Relaxed structures: TiNbSi4

The amount of Ga in TiNbSi4 was varied, by putting it in place of one Si atom (site 1 of 4) in cells of 24 and 12 atoms. In each cell the atoms and the lattice relaxed.

Ga substituting for Si (site 1 of 4) in TiNbSi4 (Pmma), 6.25% Ga, relaxed in PBEsol (Quantum ESPRESSO):
24
Lattice="-3.585 3.5304 0 3.585 3.5304 0 0 -3.5304 -13.6184" pbc="T T T"
Si -0.906 -1.765 -12.835
Si -0.887 1.765 -12.835
Ti -2.689 0.014 -12.227
Ti 0.896 -0.014 -12.227
Si 0.896 -1.765 -10.296
Si -0.896 0 -10.312
Si 2.689 0 -10.312
Si 0.896 1.765 -10.301
Nb -0.893 1.765 -8.29
Nb 2.686 1.765 -8.29
Si 0.896 -0.001 -7.612
Si 0.896 3.531 -7.612
Si -0.896 0 -5.995
Si -0.896 3.53 -5.995
Nb -2.689 1.765 -5.323
Nb 0.896 1.765 -5.319
Si -0.896 1.765 -3.313
Si -2.689 3.529 -3.295
Si 0.896 3.531 -3.295
Si -0.896 5.296 -3.313
Ti -0.896 3.53 -1.379
Ti 2.689 3.53 -1.379
Ga 0.896 5.296 -0.88
Si 0.896 1.765 -0.789

Ga substituting for Si (site 1 of 4) in TiNbSi4 (Pmma), 12.5% Ga, relaxed in PBEsol (Quantum ESPRESSO):
12
Lattice="0 -3.5395 0 -3.6083 0 0 0 0 -13.5652" pbc="T T T"
Si -0.902 -1.77 -12.791
Ti -2.706 0 -12.151
Si -0.902 0 -10.255
Si -2.706 -1.77 -10.244
Nb -0.902 -1.77 -8.216
Si -2.706 0 -7.58
Si -0.902 0 -5.963
Nb -2.706 -1.77 -5.341
Si -0.902 -1.77 -3.308
Si -2.706 0 -3.287
Ti -0.902 0 -1.395
Ga -2.706 -1.77 -0.859
